Relaxed structures: Sb4SeTe5

One point defect at a time was put into Sb4SeTe5: Te vacancy (site 4 of 5); Se interstitial. The perfect cell has 30 atoms. Its lattice was held, and the atoms relaxed.

Sb4SeTe5 (P1), relaxed in PBE+D3(BJ) (VASP):
30
Lattice="0.8552 4.2306 -7.2766 -9.9482 -2.1153 0.0652 -0.8552 8.4612 7.2766" pbc="T T T"
Sb -7.276 4.231 -5.724
Sb -1.326 4.23 -5.079
Se -5.918 2.118 -4.381
Te -9.504 0 -3.548
Te -9.504 4.23 -3.548
Te -3.385 4.229 -2.896
Te -3.385 8.46 -2.896
Sb -7.64 2.115 -2.182
Sb -7.64 6.345 -2.182
Sb -1.849 2.115 -1.443
Sb -1.849 6.346 -1.443
Te -6.115 0.006 -0.711
Te -6.115 4.237 -0.711
Te -6.115 8.467 -0.711
Te -9.882 2.116 0.056
Te -9.882 6.346 0.056
Te -9.882 10.577 0.056
Te -3.801 2.109 0.832
Te -3.801 6.339 0.832
Te -3.801 10.57 0.832
Sb -8.131 4.231 1.552
Sb -8.131 8.462 1.552
Sb -2.182 4.23 2.197
Sb -2.182 8.46 2.197
Se -6.773 2.118 2.896
Se -6.773 6.349 2.896
Te -10.359 4.23 3.728
Te -4.24 8.46 4.38
Sb -8.496 6.345 5.094
Sb -2.704 6.346 5.834

A neutral Te vacancy (site 4 of 5) in Sb4SeTe5 (P1), 30-atom cell, relaxed in PBE+D3(BJ) (VASP):
29
Lattice="0.8552 4.2306 -7.2766 -9.9482 -2.1153 0.0652 -0.8552 8.4612 7.2766" pbc="T T T"
Te 0.805 4.245 -7.207
Sb -7.194 4.249 -5.738
Sb -1.567 4.346 -4.646
Se -5.913 2.156 -4.394
Te 0.429 2.138 -3.662
Te -9.495 4.273 -3.605
Te -3.348 8.43 -2.92
Sb -7.631 2.156 -2.226
Sb -7.628 6.365 -2.175
Sb -1.83 6.181 -1.677
Sb -1.852 10.541 -1.412
Sb -1.69 1.993 -1.345
Te -6.06 4.246 -0.802
Te -6.128 0.018 -0.734
Te -6.136 8.493 -0.729
Te -9.851 2.148 0.041
Te -9.885 6.306 0.033
Te -3.782 6.362 0.697
Te -3.757 2.081 0.86
Te -3.794 10.642 0.89
Sb -8.077 4.195 1.542
Sb -8.097 8.305 1.567
Sb -2.22 4.291 2.125
Sb -2.227 8.479 2.168
Se -6.729 2.119 2.882
Se -6.783 6.351 2.936
Te -10.356 4.243 3.699
Te -4.197 8.471 4.421
Sb -8.647 6.363 5.158

A neutral Se interstitial in Sb4SeTe5 (P1), 30-atom cell, relaxed in PBE+D3(BJ) (VASP):
31
Lattice="0.8552 4.2306 -7.2766 -9.9482 -2.1153 0.0652 -0.8552 8.4612 7.2766" pbc="T T T"
Sb -7.404 4.214 -5.753
Sb -1.345 4.289 -5.016
Se -6.131 2.101 -4.481
Te 0.42 6.346 -3.572
Te -3.567 5.118 -3.18
Se -3.733 2.574 -2.859
Te -3.395 8.475 -2.836
Sb -7.718 2.086 -2.158
Sb -7.703 6.354 -2.09
Sb -1.715 1.854 -1.345
Sb -1.798 6.431 -1.289
Sb -1.827 10.431 -1.283
Te -6.156 -0.005 -0.687
Te -6.176 4.193 -0.691
Te -6.11 8.422 -0.664
Te -0.03 4.206 -0.038
Te -9.898 6.331 0.135
Te -9.868 10.402 0.179
Te -3.705 2.099 0.787
Te -3.843 6.308 0.866
Te -3.819 10.562 0.904
Sb -8.206 4.203 1.567
Sb -8.13 8.352 1.599
Sb -2.194 4.237 2.252
Sb -2.237 8.411 2.289
Se -6.976 2.154 2.853
Se -6.777 6.235 2.97
Te -0.449 6.33 3.72
Te -10.358 8.399 3.746
Te -4.214 8.145 4.469
Sb -8.492 6.316 5.131
